Relaxed structures: ScAlO3

In ScAlO3, every Sc atom was replaced by Ga or In. Each began in the structure of ScAlO3, and the atoms and the lattice relaxed within its symmetry.

GaAlO3 (Pm-3m), unstable to distortion according to a learned potential, relaxed in LDA (VASP):
{"group": "Pm-3m", "cell": {"a": 3.604}, "sites": [["Al", "1b", 0.5, 0.5, 0.5], ["Ga", "1a", 0, 0, 0], ["O", "3c", 0, 0.5, 0.5]]}

InAlO3 (Pm-3m), unstable to distortion according to a learned potential, relaxed in LDA (VASP):
{"group": "Pm-3m", "cell": {"a": 3.646}, "sites": [["Al", "1b", 0.5, 0.5, 0.5], ["In", "1a", 0, 0, 0], ["O", "3c", 0, 0.5, 0.5]]}

GaAlO3 (Pm-3m), held on the lattice of ScAlO3, relaxed in LDA (VASP):
{"group": "Pm-3m", "cell": {"a": 3.58}, "sites": [["Al", "1b", 0.5, 0.5, 0.5], ["Ga", "1a", 0, 0, 0], ["O", "3c", 0, 0.5, 0.5]]}
